Computed properties of SrTiSb (I4/mmm)

SrTiSb was derived from SrScSb (I4/mmm) by replacing Sc by Ti.

We optimised the atoms and lattice with plane-wave r2SCAN in VASP, keeping the symmetry. We then ran v2-sregTM (VASP) on the result. For comparison we relaxed it with PBEsol (GPAW) and the machine-learned potential SevenNet-l3i5.

Computing times, on virtual CPUs of a shared Intel Xeon server
Method | k-points | One run
r2SCAN (VASP) | 9×9×9 | not given
r2SCAN (GPAW) | 9×9×9 | 13 min on 8 CPUs
PBEsol (GPAW) | 9×9×9 | 4.6 min on 8 CPUs
v2-sregTM (VASP) | 9×9×9 | not given
SevenNet-l3i5 | n/a | under 1 s on 1 CPU
One run is the wall time to compute the 6-atom cell from scratch, at fixed geometry with those k-points, plus any analysis of its bands, orbitals and charges, which differs between methods.

v2-sregTM is a simplified and regularised form of Tao and Mo's meta-GGA. The density of states is a broadened average over interpolated bands, and can be 20% or more from the value at the Fermi level itself.

Property | Method and value
Formation energy (eV/atom) | r2SCAN gives −0.676, PBEsol gives −0.592, SevenNet-l3i5 gives −0.620
Volume per atom (Å³) | r2SCAN gives 27.73, PBEsol gives 26.66, SevenNet-l3i5 gives 30.45
Bulk modulus (GPa) | SevenNet-l3i5 gives 39
Density of states at E_F (states/eV per atom) | r2SCAN gives 0.97, PBEsol gives 1.07, v2-sregTM gives 1.08

It has no band gap in r2SCAN, and the states at the Fermi level are mainly Ti d.

At 0 K, SevenNet-l3i5 finds it unstable, with imaginary vibration in a supercell of 24 atoms (down to 42i cm⁻¹).

The crystal is tetragonal (I4/mmm). Its primitive cell in POSCAR format:
SrTiSb
1.0
0 -4.3876 0
-4.3876 0 0
2.1938 -2.1938 -8.6412
Ti Sr Sb
2 2 2
Direct
0.5 0 0
0 0.5 0
0.1691 0.8309 0.6617
0.8309 0.1691 0.3383
0.3888 0.6112 0.2224
0.6112 0.3888 0.7776